Ag2Ga3Sn3 (C222)

Ag2Ga3Sn3 was derived from Ag2In3Sn3 (C222; itself made from In by substitution) by replacing In by Ga.

r2SCAN: meta-GGA DFT (our DFT code), gave the structure
HSE06: hybrid DFT (our DFT code), relaxed for itself
PBEsol: plane-wave DFT (our DFT code), relaxed for itself
SevenNet-l3i5: machine-learned potential, relaxed for itself

Computing times, on virtual CPUs of a shared AMD EPYC server
Method | k-points | One run
r2SCAN (our DFT code) | 8×8×6 | 2.7 min on 1 CPU
r2SCAN (VASP) | 8×8×6 | not given
PBEsol (our DFT code) | 8×8×6 | 87 s on 1 CPU
r2SCAN+SOC (our DFT code) | 8×8×6 | 2.3 min on 4 CPUs
HSE06 (our DFT code) | 7×7×5 | 82 s on 8 CPUs
HSEsol (our DFT code) | 7×7×5 | 73 s on 8 CPUs
SevenNet-l3i5 | n/a | under 1 s on 1 CPU
One run is the wall time to compute the 8-atom cell from scratch, at fixed geometry with those k-points, plus any analysis of its bands, orbitals and charges, which differs between methods.

A machine-learned potential finds that this structure, once disturbed, distorts and gains at least 18 meV per atom. HSE06 tends to make a metal's bands too wide and its moments too large, so a GGA is often nearer to measurement. The density of states is a broadened average over interpolated bands, and can be 20% or more from the value at the Fermi level itself.

The crystal is orthorhombic (C222). Its primitive cell in extended XYZ format, in Å:
8
Lattice="3.1239 -4.1957 0 3.1239 4.1957 0 0 0 6.514" pbc="T T T"
Ag 1.562 -2.098 4.821
Ag 1.562 2.098 1.693
Ga 0 0 3.257
Ga 1.562 2.098 4.734
Ga 1.562 -2.098 1.78
Sn 0 0 0
Sn 3.124 0 0
Sn 3.124 0 3.257

Property | Method and value
Formation energy (eV/atom) | r2SCAN gives 0.205, HSE06 gives 0.129, PBEsol gives 0.060, SevenNet-l3i5 gives 0.062
Volume per atom (Å³) | r2SCAN gives 21.34, HSE06 gives 21.67, PBEsol gives 20.72, SevenNet-l3i5 gives 22.29
Density of states within 0.4 eV of E_F (states/eV per atom) | r2SCAN gives 0.37, HSE06 gives 0.34, PBEsol gives 0.38

It has no band gap in r2SCAN. It has none in HSE06 or HSEsol either.

At 0 K, SevenNet-l3i5 finds it unstable, with imaginary vibration at the zone centre (down to 32i cm⁻¹). In r2SCAN it is unstable against its elements.